Relaxed structures: PdSe2O5

Biaxial strain was applied to PdSe2O5 in the (010) plane. Positive strain is tensile. The atoms and the rest of the lattice relaxed, so that the only stress is the imposed one.

PdSe2O5 (C2/c), -1% biaxial strain in the (010) plane, relaxed in rev-vdW-DF2 (VASP):
{"group": "C2/c", "cell": {"a": 11.999, "b": 5.692, "c": 7.014, "beta": 107.62}, "sites": [["O", "4e", 0, 0.4503, 0.25], ["O", "8f", 0.1315, 0.2304, 0.0134], ["O", "8f", 0.1326, 0.2284, 0.6219], ["Pd", "4a", 0, 0, 0], ["Se", "8f", 0.1436, 0.4113, 0.8214]]}

PdSe2O5 (C2/c), -2% biaxial strain in the (010) plane, relaxed in rev-vdW-DF2 (VASP):
{"group": "C2/c", "cell": {"a": 11.878, "b": 5.732, "c": 6.943, "beta": 107.62}, "sites": [["O", "4e", 0, 0.4526, 0.25], ["O", "8f", 0.1323, 0.2306, 0.0153], ["O", "8f", 0.1337, 0.2283, 0.6202], ["Pd", "4a", 0, 0, 0], ["Se", "8f", 0.145, 0.4107, 0.8214]]}

PdSe2O5 (C2/c), -3% biaxial strain in the (010) plane, relaxed in rev-vdW-DF2 (VASP):
{"group": "C2/c", "cell": {"a": 11.757, "b": 5.776, "c": 6.873, "beta": 107.62}, "sites": [["O", "4e", 0, 0.4553, 0.25], ["O", "8f", 0.1329, 0.2308, 0.0174], ["O", "8f", 0.1347, 0.228, 0.6185], ["Pd", "4a", 0, 0, 0], ["Se", "8f", 0.1464, 0.4098, 0.8214]]}

PdSe2O5 (C2/c), -3% biaxial strain in the (010) plane, other dimensions held, relaxed in rev-vdW-DF2 (VASP):
{"group": "C2/c", "cell": {"a": 11.757, "b": 5.657, "c": 6.873, "beta": 107.62}, "sites": [["O", "4e", 0, 0.448, 0.25], ["O", "8f", 0.1337, 0.2326, 0.0181], ["O", "8f", 0.1354, 0.2304, 0.6202], ["Pd", "4a", 0, 0, 0], ["Se", "8f", 0.1469, 0.4168, 0.8227]]}
